Relaxed structures: Co2Pd

Films of Co2Pd with (110) faces were cut to different thicknesses. Each has the bulk's composition, and bare surfaces. Indices refer to the conventional cell of the ordered crystal (I4/mmm). On the cubic axes of the simpler crystal in which Co and Pd aren't told apart, (110) is of the type {100}. The in-plane lattice was held at the bulk's, and all atoms relaxed.

The (110) surface of Co2Pd (I4/mmm), 3.7 Å film, spin-polarized, relaxed in PBEsol (VASP):
6
Lattice="3.6825 0 0 -1.8412 5.2651 0 0 0 14.8412" pbc="T T F"
Pd 0 0 6.407
Co 1.841 1.805 6.668
Co 0 3.46 6.668
Co 0 1.805 8.174
Co 1.841 3.46 8.174
Pd 1.841 0 8.434

The (110) surface of Co2Pd (I4/mmm), 5.5 Å film, spin-polarized, relaxed in PBEsol (VASP):
9
Lattice="3.6825 0 0 -1.8412 5.2651 0 0 0 16.6825" pbc="T T F"
Pd 0 0 6.395
Co 1.841 1.923 6.631
Co 0 3.342 6.631
Pd 1.841 0 8.341
Co 0 1.809 8.341
Co 1.841 3.456 8.341
Co 1.841 1.923 10.052
Co 0 3.342 10.052
Pd 0 0 10.287

The (110) surface of Co2Pd (I4/mmm), 7.4 Å film, spin-polarized, relaxed in PBEsol (VASP):
12
Lattice="3.6825 0 0 -1.8412 5.2651 0 0 0 18.5237" pbc="T T F"
Pd 0 0 6.387
Co 1.841 1.921 6.649
Co 0 3.344 6.649
Pd 1.841 0 8.293
Co 0 1.835 8.367
Co 1.841 3.43 8.367
Pd 0 0 10.231
Co 1.841 1.835 10.157
Co 0 3.43 10.157
Co 0 1.921 11.875
Co 1.841 3.344 11.875
Pd 1.841 0 12.137

The (110) surface of Co2Pd (I4/mmm), 9.2 Å film, spin-polarized, relaxed in PBEsol (VASP):
15
Lattice="3.6825 0 0 -1.8412 5.2651 0 0 0 20.3649" pbc="T T F"
Pd 0 0 6.382
Co 1.841 1.927 6.642
Co 0 3.338 6.642
Pd 1.841 0 8.289
Co 0 1.837 8.367
Co 1.841 3.428 8.367
Pd 0 0 10.182
Co 1.841 1.875 10.182
Co 0 3.39 10.182
Co 0 1.837 11.998
Co 1.841 3.428 11.998
Pd 1.841 0 12.076
Co 1.841 1.927 13.723
Co 0 3.338 13.723
Pd 0 0 13.983
